Crystal record: Pb3Hg3S2Se4 (P4mm)

This crystal was built from Pb3Cd3S2Se4 (P4mm; itself made from PbSe by substitution) by replacing Cd by Hg.

We optimised the atoms and lattice with plane-wave r2SCAN in VASP, keeping the symmetry. For comparison we relaxed it with PBE (VASP) and the machine-learned potential PET-MAD-S 1.6.

Computing times, on virtual CPUs of a shared server
Method | k-points | One run
r2SCAN (VASP) | 7×7×2 | not given
r2SCAN (GPAW) | 7×7×2 | 10 min on 8 CPUs
PBE (VASP) | 7×7×2 | not given
SCAN (VASP) | 7×7×2 | not given
PET-MAD-S 1.6 | n/a | under 1 s on 1 CPU
One run is the wall time to compute the 12-atom cell from scratch, at fixed geometry with those k-points, plus any analysis of its bands, orbitals and charges, which differs between methods.

A machine-learned potential finds that this structure, once disturbed, distorts and gains at least 45 meV per atom. The density of states is a broadened average over interpolated bands, and can be 20% or more from the value at the Fermi level itself. The orbitals' densities at the program's own Fermi level add up to more than the r2SCAN density of states. Two such values in three are over 10% too low, and some by half. The formation energy's elemental references include the S8 molecule.

The crystal is tetragonal (P4mm). Its primitive cell in fractional coordinates:
a, b, c = 4.223, 4.223, 17.416 Å; α, β, γ = 90°, 90°, 90°
S 0 0 0.1557
S 0 0 0.8437
Se 0.5 0.5 0.3301
Se 0 0 0.4992
Se 0.5 0.5 0.6824
Se 0.5 0.5 0.9906
Hg 0 0 0.9961
Hg 0 0 0.3225
Hg 0.5 0.5 0.8387
Pb 0.5 0.5 0.1595
Pb 0.5 0.5 0.4992
Pb 0 0 0.6824

Method | Formation energy (eV/atom) | Volume per atom (Å³) | Density of states within 0.4 eV of E_F (states/eV per atom)
r2SCAN | −0.348 | 25.89 | 0.19
PBE | −0.255 | 26.53 | 0.23
PET-MAD-S 1.6 | −0.368 | 26.07 | n/a

It has no band gap in r2SCAN.

At 0 K, PET-MAD-S 1.6 finds it unstable, with imaginary vibration at the zone centre (down to 45i cm⁻¹).